Tetragonal InAl3Sb2As2 from first principles

InAl3Sb2As2 was derived from InAl3P2As2 (P-4m2; itself made from AlAs by substitution) by replacing P by Sb.

We optimised the atoms and lattice with plane-wave PBEsol in VASP, keeping the symmetry. We then ran G0W0@PBE (VASP) on the result.

Computing times, on virtual CPUs of a shared server
Method | k-points | One run
PBEsol (VASP) | 6×6×2 | not given
r2SCAN (VASP) | 6×6×2 | not given
PBE0 (PySCF) | 4×4×1 | 26 min on 1 CPU
G0W0@PBE (VASP) | 3×3×1 | not given
One run is the wall time to compute the 8-atom cell from scratch, at fixed geometry with those k-points, plus any analysis of its bands, orbitals and charges, which differs between methods.

The G0W0@PBE gap is rough, as its k-mesh is coarse. For the thermal conductivity, force constants were fitted to randomly displaced supercells, with k-meshes of their own, for the phonons' Boltzmann equation with three-phonon, four-phonon and isotope scattering. The crystal is perfect, ordered and at its 0 K volume, and conduction by electrons is left out. With PBEsol, half of 51 measured crystals came within a fifth and nine in ten within a factor of 1.7, not counting the softest and most anharmonic, for which no value is given. A random alloy can conduct several times less than an ordered one. A learned potential lacks long-range dipole forces, and is typically 10 to 25% from DFT.

data_InAl3Sb2As2
_symmetry_space_group_name_H-M 'P-4m2'
_symmetry_Int_Tables_number 115
_cell_length_a 4.264
_cell_length_b 4.264
_cell_length_c 12.024
_cell_angle_alpha 90
_cell_angle_beta 90
_cell_angle_gamma 90
loop_
_atom_site_label
_atom_site_fract_x
_atom_site_fract_y
_atom_site_fract_z
Al1 0 0 0.2613
Al2 0.5 0.5 0
Sb1 0.5 0 0.1307
As1 0 0.5 0.3706
In1 0.5 0.5 0.5

Method | Band gap (eV) | Formation energy (eV/atom) | Volume per atom (Å³) | Mean lattice thermal conductivity at 300 K (W/(m K))
PBEsol | 0.82 | −0.193 | 27.33 | 20.3
G0W0@PBE | 1.54 | n/a | n/a | n/a

In PBEsol the gap is direct; the valence edge is mainly Sb p and As p; the conduction edge is mainly Al s, As s and Sb s. The hybrid PBE0 in the program PySCF disagrees on the band gap, giving 2.26 eV. r2SCAN in the program VASP disagrees on the formation energy, giving −0.362 eV/atom.

At 0 K, PBEsol finds no imaginary vibration at the zone centre.